Orthorhombic Cr6FeCoB4 from first principles

This crystal was built from Cr3FeB2 (Fmm2) by replacing 50% of the Fe by Co in an ordered pattern.

How was it computed?
The geometry is from PBEsol (VASP, 520 eV cutoff) under symmetry constraints. Single-point runs followed with TASK (VASP) and r2SCAN (Quantum ESPRESSO). Values from the machine-learned potential MACE-MPA-0 follow a separate relaxation.

Computing times, on virtual CPUs of a shared Intel Xeon server
Method | k-points | One run
PBEsol (VASP) | 8×7×7 | not given
TASK (VASP) | 8×7×7 | not given
r2SCAN (Quantum ESPRESSO) | 8×7×7 | 12 min on 16 CPUs
MACE-MPA-0 | n/a | 1 s on 1 CPU
One run is the wall time to compute the 12-atom cell from scratch, at fixed geometry with those k-points, plus any analysis of its bands, orbitals and charges, which differs between methods.

The properties listed below are for a state with no moment on Co, Cr or Fe. TASK is a meta-GGA for band gaps, whose exchange depends strongly on the kinetic energy density, with LDA correlation. The density of states is a broadened average over interpolated bands, and can be 20% or more from the value at the Fermi level itself.

What does the calculation predict?
Property | Method and value
Formation energy (eV/atom) | PBEsol gives −0.410, MACE-MPA-0 gives −0.309
Volume per atom (Å³) | PBEsol gives 8.88, MACE-MPA-0 gives 9.14
Bulk modulus (GPa) | MACE-MPA-0 gives 223
Density of states within 0.4 eV of E_F (states/eV per atom) | PBEsol gives 0.76, TASK gives 0.66, r2SCAN gives 0.68

It has no band gap in PBEsol, and the states at the Fermi level are mainly Cr d.

What is known of its stability?
At 0 K, MACE-MPA-0 finds no imaginary vibration at the zone centre.

Where are the atoms?
data_Cr6FeCoB4
_symmetry_space_group_name_H-M 'Amm2'
_symmetry_Int_Tables_number 38
_cell_length_a 4.172
_cell_length_b 7.09
_cell_length_c 7.201
_cell_angle_alpha 90
_cell_angle_beta 90
_cell_angle_gamma 90
loop_
_atom_site_label
_atom_site_fract_x
_atom_site_fract_y
_atom_site_fract_z
B1 0.2469 0.2495 0.0901
Cr1 0 0 0.9969
Cr2 0.5 0 0.502
Cr3 0.5 0.3386 0.3392
Cr4 0 0.1609 0.3404
Co1 0.5 0 0.1693
Fe1 0 0 0.6703